Relaxed structures: TaWSe4

One point defect at a time was put into TaWSe4: Se vacancy (next to 3 Ta); Ta vacancy. The perfect cell has 24 atoms. Its lattice was held, and the atoms relaxed.

A neutral Se vacancy (next to 3 Ta) in TaWSe4 (P-6m2), 24-atom cell, relaxed in PBE+D3(BJ) (VASP):
{"group": "P3m1", "cell": {"a": 6.706, "c": 12.692}, "sites": [["Se", "1a", 0, 0, 0.355], ["Se", "1c", "2/3", "1/3", 0.131], ["Se", "1c", "2/3", "1/3", 0.8693], ["Se", "3d", 0.0027, 0.5014, 0.6325], ["Se", "3d", 0.0062, 0.5031, 0.3698], ["Se", "3d", 0.1663, 0.3327, 0.8696], ["Se", "3d", 0.167, 0.334, 0.1308], ["Ta", "1c", "2/3", "1/3", 0.4992], ["Ta", "3d", 0.1548, 0.3096, 0.5006], ["W", "1a", 0, 0, 0.0007], ["W", "3d", 0.5001, 0.0002, 0.0002]]}

A neutral Ta vacancy in TaWSe4 (P-6m2), 24-atom cell, relaxed in PBE+D3(BJ) (VASP):
{"group": "P-6m2", "cell": {"a": 6.706, "c": 12.692}, "sites": [["Se", "2g", 0, 0, 0.1304], ["Se", "2h", "1/3", "2/3", 0.3706], ["Se", "6n", 0.0004, 0.5002, 0.1307], ["Se", "6n", 0.3343, 0.1672, 0.3654], ["Ta", "3k", 0.5074, 0.0148, 0.5], ["W", "1c", "1/3", "2/3", 0], ["W", "3j", 0.3337, 0.1668, 0]]}
